Relaxed structures: Fe2PtNiN

Hydrostatic pressure was applied to Fe2PtNiN. The atoms and the lattice relaxed at each pressure.

Fe2PtNiN (P4/mmm), spin-polarized, relaxed in rVV10 (our DFT code):
{"group": "P4/mmm", "cell": {"a": 3.868, "c": 3.87}, "sites": [["Fe", "2e", 0, 0.5, 0.5], ["N", "1b", 0, 0, 0.5], ["Ni", "1a", 0, 0, 0], ["Pt", "1c", 0.5, 0.5, 0]]}

Fe2PtNiN (P4/mmm), at 5 GPa, spin-polarized, relaxed in PBEsol (VASP):
{"group": "P4/mmm", "cell": {"a": 3.769, "c": 3.761}, "sites": [["Fe", "2e", 0, 0.5, 0.5], ["N", "1b", 0, 0, 0.5], ["Ni", "1a", 0, 0, 0], ["Pt", "1c", 0.5, 0.5, 0]]}

Fe2PtNiN (P4/mmm), at 5 GPa, spin-polarized, relaxed in rVV10 (our DFT code):
{"group": "P4/mmm", "cell": {"a": 3.838, "c": 3.843}, "sites": [["Fe", "2e", 0, 0.5, 0.5], ["N", "1b", 0, 0, 0.5], ["Ni", "1a", 0, 0, 0], ["Pt", "1c", 0.5, 0.5, 0]]}

Fe2PtNiN (P4/mmm), at 5 GPa, spin-polarized, relaxed in r2SCAN (our DFT code):
{"group": "P4/mmm", "cell": {"a": 3.826, "c": 3.763}, "sites": [["Fe", "2e", 0, 0.5, 0.5], ["N", "1b", 0, 0, 0.5], ["Ni", "1a", 0, 0, 0], ["Pt", "1c", 0.5, 0.5, 0]]}

Fe2PtNiN (P4/mmm), at 10 GPa, spin-polarized, relaxed in PBEsol (VASP):
{"group": "P4/mmm", "cell": {"a": 3.746, "c": 3.74}, "sites": [["Fe", "2e", 0, 0.5, 0.5], ["N", "1b", 0, 0, 0.5], ["Ni", "1a", 0, 0, 0], ["Pt", "1c", 0.5, 0.5, 0]]}

Fe2PtNiN (P4/mmm), at 10 GPa, spin-polarized, relaxed in rVV10 (our DFT code):
{"group": "P4/mmm", "cell": {"a": 3.81, "c": 3.818}, "sites": [["Fe", "2e", 0, 0.5, 0.5], ["N", "1b", 0, 0, 0.5], ["Ni", "1a", 0, 0, 0], ["Pt", "1c", 0.5, 0.5, 0]]}

Fe2PtNiN (P4/mmm), at 15 GPa, spin-polarized, relaxed in PBEsol (VASP):
{"group": "P4/mmm", "cell": {"a": 3.725, "c": 3.721}, "sites": [["Fe", "2e", 0, 0.5, 0.5], ["N", "1b", 0, 0, 0.5], ["Ni", "1a", 0, 0, 0], ["Pt", "1c", 0.5, 0.5, 0]]}

Fe2PtNiN (P4/mmm), at 15 GPa, spin-polarized, relaxed in rVV10 (our DFT code):
{"group": "P4/mmm", "cell": {"a": 3.785, "c": 3.796}, "sites": [["Fe", "2e", 0, 0.5, 0.5], ["N", "1b", 0, 0, 0.5], ["Ni", "1a", 0, 0, 0], ["Pt", "1c", 0.5, 0.5, 0]]}

Fe2PtNiN (P4/mmm), at 15 GPa, spin-polarized, relaxed in r2SCAN (our DFT code):
{"group": "P4/mmm", "cell": {"a": 3.774, "c": 3.723}, "sites": [["Fe", "2e", 0, 0.5, 0.5], ["N", "1b", 0, 0, 0.5], ["Ni", "1a", 0, 0, 0], ["Pt", "1c", 0.5, 0.5, 0]]}
